Pb3GeSSe3 (Cm)

This crystal was derived from Pb3SnSSe3 (Cm; itself made from PbSe by substitution) by replacing Sn by Ge.

How was it computed?
Our DFT code relaxed the cell in HSE06, with our DFT code's soft PAW datasets, plane waves to 420 eV, Gaussian smearing of 0.02 eV, and energies, forces and stresses corrected to twice the k-points along each axis by r2SCAN's change. That geometry also served for the hybrid RS-DDH+SOC (our DFT code). A copy was also relaxed with r2SCAN (our DFT code).

Computing times, on virtual CPUs of a shared AMD EPYC server
Method | k-points | One run
HSE06 (our DFT code) | 4×4×2 | 1.9 min on 1 CPU
r2SCAN (our DFT code) | 7×7×4 | 2.2 min on 1 CPU
GLLB-SC (GPAW) | 7×7×4 | not given
RS-DDH+SOC (our DFT code) | 4×4×2 | 3.7 min on 4 CPUs
One run is the wall time to compute the 8-atom cell from scratch, at fixed geometry with those k-points, plus any analysis of its bands, orbitals and charges, which differs between methods. One run of RS-DDH+SOC (our DFT code) leaves out the run for its permittivity. Semilocal runs correct the energies, forces and stresses of HSE06 (our DFT code) for a coarse k-mesh, and a single run's time leaves them out.

The formation energy's elemental references include the S8 molecule. RS-DDH is a range-separated dielectric-dependent hybrid on PBE, with a quarter of exact exchange within the Thomas-Fermi range and a share 1/ε∞ beyond it. By the cell's electronic permittivity in r2SCAN, 1/ε∞ is 6.1%. The HSE06 k-mesh is coarse, which can put its gap about 0.05 eV off.

Where are the atoms?
The crystal is monoclinic (Cm). Its primitive cell in extended XYZ format, in Å:
8
Lattice="7.1743 -2.1076 0.096 7.1743 2.1076 0.096 -1.2036 0 7.2588" pbc="T T T"
S 7.773 0 6.385
Se 1.417 0 2.642
Se 5.039 0 1.039
Se 11.636 0 4.497
Ge 10.673 0 2.113
Pb 0.132 0 0.064
Pb 6.718 0 3.756
Pb 2.619 0 5.582

Ge has 5 Se at 2.57 to 3.03 Å.

What does the calculation predict?
Property | HSE06 | r2SCAN | RS-DDH+SOC
Band gap (eV) | 0.99 | 0.83 | 0.61
Formation energy (eV/atom) | −0.468 | −0.533 | n/a
Volume per atom (Å³) | 27.50 | 27.64 | n/a
Harmonic-mean electron mass (m_e) | n/a | 0.200 | n/a
Highest TO phonon at Γ (cm⁻¹) | 200 | 200 | n/a

In HSE06 the gap is direct. Local-orbital BLYP in the program SIESTA has no result, as its relaxation didn't settle in 14 steps.

What is known of its stability?
The polar vibrations of monochalcogenides of Ge, Sn or Pb are sensitive to the pseudopotential, the basis and, with a narrow gap or none, the k-mesh. Under one functional, two programs can differ on them by tens of cm⁻¹, and even on whether the cell is stable, so a difference between methods needn't come from the functional. At 0 K, HSE06 finds a vibration that is very soft or unstable, though PBEsol in our DFT code finds no imaginary vibration at the zone centre.